Relaxed structures: Sn3PtS7Se

In Sn3PtS7Se, one Sn atom in 6 (next to 6 S) was replaced by In or Sb. All runs used one cell of 24 atoms, in which the atoms and the lattice relaxed.

Sn3PtS7Se (Cm), relaxed in r2SCAN:
{"group": "Cm", "cell": {"a": 12.619, "b": 7.44, "c": 7.277, "beta": 124.73}, "sites": [["Pt", "2a", 0.126, 0.5, 0.3754], ["S", "2a", 0.3595, 0.5, 0.6087], ["S", "2a", 0.3754, 0.5, 0.1301], ["S", "2a", 0.3773, 0, 0.6258], ["S", "4b", 0.1229, 0.2721, 0.6073], ["S", "4b", 0.1279, 0.2723, 0.1446], ["Se", "2a", 0.3837, 0, 0.1231], ["Sn", "2a", 0.1265, 0.5, 0.8765], ["Sn", "4b", 0.3751, 0.2521, 0.3784]]}

Sn3PtS7Se (Cm), relaxed in PBEsol:
{"group": "Cm", "cell": {"a": 12.545, "b": 7.393, "c": 7.228, "beta": 124.79}, "sites": [["Pt", "2a", 0.126, 0.5, 0.3755], ["S", "2a", 0.359, 0.5, 0.6105], ["S", "2a", 0.376, 0, 0.6278], ["S", "2a", 0.3771, 0.5, 0.1291], ["S", "4b", 0.1241, 0.2714, 0.6071], ["S", "4b", 0.1267, 0.2715, 0.1449], ["Se", "2a", 0.3833, 0, 0.1197], ["Sn", "2a", 0.1268, 0.5, 0.8768], ["Sn", "4b", 0.3752, 0.2518, 0.3783]]}

Sn3PtS7Se (Cm), relaxed in HSE12s:
{"group": "Cm", "cell": {"a": 12.542, "b": 7.414, "c": 7.233, "beta": 124.59}, "sites": [["Pt", "2a", 0.1261, 0.5, 0.3757], ["S", "2a", 0.3588, 0.5, 0.6061], ["S", "2a", 0.3743, 0.5, 0.1305], ["S", "2a", 0.3781, 0, 0.625], ["S", "4b", 0.1219, 0.2737, 0.6066], ["S", "4b", 0.1287, 0.274, 0.1454], ["Se", "2a", 0.3848, 0, 0.1255], ["Sn", "2a", 0.1264, 0.5, 0.8765], ["Sn", "4b", 0.3751, 0.2521, 0.3784]]}

In substituting for Sn (next to 6 S) in Sn3PtS7Se (Cm), 1 in 6, spin-polarized, relaxed in r2SCAN:
24
Lattice="2.1159 -3.7367 6.0293 2.1159 3.7367 6.0293 -10.4217 -3.7367 5.9728" pbc="T T T"
S 0.145 0 2.38
Sn -1.017 -1.845 3.741
S -5.146 -2.032 5.06
S 1.11 -1.701 5.174
S -2.065 0 5.222
S 1.11 1.701 5.174
In -6.254 -3.737 6.734
Sn 0.02 0 6.764
S -4.153 -3.737 8.276
S -4.03 0 8.339
S 2.115 0 8.298
S -7.335 -2.031 8.413
S -1.048 -1.703 8.36
S -1.048 1.703 8.36
Sn -5.172 -5.631 9.736
Sn -5.172 -1.842 9.736
Pt -2.065 0 9.737
Pt -8.314 -3.737 9.775
Sn 1.099 -1.892 9.77
S -3.031 -1.705 11.089
S -6.223 0 11.207
Se -6.315 -3.737 11.282
Se -0.079 0 11.275
S -5.219 -1.705 14.442

In substituting for Sn (next to 6 S) in Sn3PtS7Se (Cm), 1 in 6, spin-polarized, relaxed in PBEsol (doubtful):
24
Lattice="2.0751 -3.7037 5.9615 2.0751 3.7037 5.9615 -10.3935 -3.7037 5.9663" pbc="T T T"
S 0.132 0 2.341
Sn -1.03 -1.836 3.71
S -5.116 -2.006 5.04
S 1.102 -1.693 5.122
S 1.102 1.693 5.122
S -2.101 0 5.184
In -6.252 -3.704 6.701
Sn -0.014 0 6.698
S -4.145 -3.704 8.197
S 2.086 0 8.2
S -1.107 -1.694 8.282
S -4.052 0 8.265
S -1.107 1.694 8.282
S -7.362 -2.006 8.364
Sn -5.191 -5.572 9.668
Pt -8.32 -3.704 9.722
Sn 1.045 -1.868 9.671
Sn -5.191 -1.836 9.668
Pt -2.102 0 9.654
S -3.041 -1.698 11.002
S -6.261 0 11.142
Se -6.331 -3.704 11.23
Se -0.13 0 11.194
S -5.287 -1.698 14.326

In substituting for Sn (next to 6 S) in Sn3PtS7Se (Cm), 1 in 6, spin-polarized, relaxed in HSE12s:
24
Lattice="2.1073 -3.7228 6.0094 2.1073 3.7228 6.0094 -10.3531 -3.7228 5.9439" pbc="T T T"
S 0.146 0 2.387
Sn -1.007 -1.838 3.724
S -5.117 -2.035 5.029
S 1.097 -1.682 5.153
S -2.035 0 5.193
S 1.097 1.682 5.153
In -6.208 -3.723 6.709
Sn 0.022 0 6.738
S -4.127 -3.723 8.253
S -1.027 -1.685 8.332
S -4.001 0 8.32
S 2.092 0 8.273
S -1.027 1.685 8.332
S -7.275 -2.033 8.39
Sn -5.132 -5.611 9.698
Pt -8.257 -3.723 9.738
Sn 1.1 -1.885 9.733
Sn -5.132 -1.835 9.698
Pt -2.046 0 9.697
S -3.009 -1.688 11.038
Se -6.271 -3.723 11.225
S -6.166 0 11.158
Se -0.073 0 11.218
S -5.168 -1.69 14.399

Sb substituting for Sn (next to 6 S) in Sn3PtS7Se (Cm), 1 in 6, spin-polarized, relaxed in r2SCAN:
24
Lattice="2.135 -3.7211 6.0172 2.135 3.7211 6.0172 -10.4821 -3.7211 5.9487" pbc="T T T"
S 0.141 0 2.362
Sn -1.02 -1.845 3.729
S -5.165 -1.987 5.066
S 1.126 -1.697 5.144
S 1.126 1.697 5.144
S -2.057 0 5.215
Sb -6.286 -3.721 6.713
Sn 0.025 0 6.748
S -4.153 -3.721 8.255
S -4.04 0 8.335
S 2.121 0 8.266
S -7.382 -1.986 8.366
S -1.054 -1.698 8.358
S -1.054 1.698 8.358
Sn -5.193 -5.597 9.709
Pt -8.374 -3.721 9.724
Sn 1.115 -1.876 9.746
Sn -5.193 -1.845 9.709
Pt -2.057 0 9.732
S -3.03 -1.734 11.083
Se -6.359 -3.721 11.234
S -6.265 0 11.169
Se -0.06 0 11.262
S -5.247 -1.735 14.383

Sb substituting for Sn (next to 6 S) in Sn3PtS7Se (Cm), 1 in 6, spin-polarized, relaxed in PBEsol:
24
Lattice="2.1242 -3.6955 5.9537 2.1242 3.6955 5.9537 -10.4109 -3.6955 5.8796" pbc="T T T"
S 0.155 0 2.314
Sn -1.012 -1.834 3.688
S -5.113 -1.967 5.025
S 1.141 -1.694 5.085
S 1.141 1.694 5.085
S -2.069 0 5.169
Sb -6.243 -3.696 6.636
Sn 0.026 0 6.673
S -4.1 -3.696 8.138
S -3.99 0 8.231
S 2.138 0 8.16
S -7.345 -1.965 8.258
S -1.064 -1.695 8.272
S -1.064 1.695 8.272
Sn -5.154 -5.557 9.603
Pt -8.314 -3.696 9.605
Sn 1.113 -1.861 9.642
Sn -5.154 -1.835 9.603
Pt -2.039 0 9.636
S -2.989 -1.728 10.979
Se -6.327 -3.696 11.133
S -6.242 0 11.067
Se -0.062 0 11.173
S -5.221 -1.731 14.211

Sb substituting for Sn (next to 6 S) in Sn3PtS7Se (Cm), 1 in 6, spin-polarized, relaxed in HSE12s:
24
Lattice="2.1171 -3.7108 6.0135 2.1171 3.7108 6.0135 -10.4042 -3.7108 5.9487" pbc="T T T"
S 0.146 0 2.389
Sn -1.013 -1.84 3.728
S -5.131 -1.995 5.044
S 1.11 -1.679 5.143
S 1.11 1.679 5.143
S -2.03 0 5.201
Sb -6.24 -3.711 6.712
Sn 0.024 0 6.745
S -4.133 -3.711 8.272
S -4.014 0 8.343
S 2.092 0 8.275
S -7.322 -1.994 8.385
S -1.041 -1.68 8.352
S -1.041 1.68 8.352
Sn -5.156 -5.582 9.706
Pt -8.31 -3.711 9.732
Sn 1.104 -1.871 9.742
Sn -5.156 -1.84 9.706
Pt -2.049 0 9.715
S -3.014 -1.716 11.057
S -6.212 0 11.143
Se -6.316 -3.711 11.22
Se -0.076 0 11.23
S -5.205 -1.717 14.398
